Relaxed structures: W3MoGeSi7

The amount of Al in W3MoGeSi7 was varied, by putting it in place of one Si atom (site 6 of 7) in cells of 24 and 12 atoms. In each cell the atoms and the lattice relaxed.

Al substituting for Si (site 6 of 7) in W3MoGeSi7 (Pm), 7.14% Al, relaxed in r2SCAN (VASP):
24
Lattice="-0.0013 4.5638 4.5622 -0.0013 4.5638 -4.5622 -7.9029 -4.5712 0" pbc="T T T"
Si -7.259 1.103 -2.281
Si -4.616 1.145 -2.281
W -1.988 1.135 -2.281
Mo -5.925 3.408 -2.281
Si -3.314 3.375 -2.281
Al -0.657 3.421 -2.281
Si -6.582 -2.266 -0.015
W -3.982 -2.292 0.002
W -7.869 0.013 0.032
Si -5.301 -0.005 -0.001
Ge -2.629 -0.008 0.015
Si -6.583 2.297 0.015
W -3.984 2.272 -0.002
Si -1.288 2.264 -0.008
Si -5.303 4.558 0.001
Ge -2.631 4.555 -0.015
Si -1.289 6.828 0.008
Si -7.254 1.127 2.281
Si -4.612 1.145 2.281
W -1.983 1.202 2.281
Mo -5.887 3.424 2.281
Si -3.318 3.394 2.281
Si -0.645 3.434 2.281
W -7.869 0.013 4.53

Al substituting for Si (site 6 of 7) in W3MoGeSi7 (Pm), 7.14% Al, relaxed in PBEsol (VASP):
24
Lattice="0.0071 4.5638 4.5479 0.0071 4.5638 -4.5479 -7.8949 -4.5857 0" pbc="T T T"
Si -7.24 1.09 -2.274
Si -4.606 1.134 -2.274
W -1.982 1.133 -2.274
Mo -5.907 3.397 -2.274
Si -3.303 3.373 -2.274
Al -0.649 3.419 -2.274
Si -6.572 -2.28 -0.013
W -3.977 -2.3 0.002
W -7.853 -0.001 0.033
Si -5.288 -0.015 -0.002
Ge -2.624 -0.014 0.014
Si -6.565 2.284 0.013
W -3.97 2.263 -0.002
Si -1.283 2.263 -0.006
Si -5.281 4.548 0.002
Ge -2.617 4.55 -0.014
Si -1.276 6.827 0.006
Si -7.232 1.115 2.274
Si -4.603 1.134 2.274
W -1.977 1.198 2.274
Mo -5.868 3.413 2.274
Si -3.304 3.391 2.274
Si -0.638 3.432 2.274
W -7.853 -0.001 4.515

Al substituting for Si (site 6 of 7) in W3MoGeSi7 (Pm), 14.3% Al, relaxed in r2SCAN (VASP):
12
Lattice="-0.0122 -4.5885 0 0 0 4.5605 -7.919 -0.0307 0" pbc="T T T"
W -7.881 -4.578 0
Si -5.317 -4.6 0
Si -6.617 -2.287 0
W -4.001 -2.317 0
Si -1.298 -2.317 0
Ge -2.62 -0.026 0
Si -7.289 -3.501 2.28
Si -4.637 -3.454 2.28
W -2.022 -3.416 2.28
Mo -5.895 -1.169 2.28
Si -3.319 -1.197 2.28
Al -0.656 -1.163 2.28

Al substituting for Si (site 6 of 7) in W3MoGeSi7 (Pm), 14.3% Al, relaxed in PBEsol (VASP):
12
Lattice="-0.0204 -4.5884 0 0 0 4.5464 -7.9028 -0.0451 0" pbc="T T T"
W -7.874 -4.592 0
Si -5.312 -4.611 0
Si -6.606 -2.301 0
W -3.996 -2.325 0
Si -1.302 -2.319 0
Ge -2.616 -0.03 0
Si -7.276 -3.514 2.273
Si -4.636 -3.465 2.273
W -2.025 -3.419 2.273
Mo -5.884 -1.18 2.273
Si -3.317 -1.199 2.273
Al -0.656 -1.164 2.273
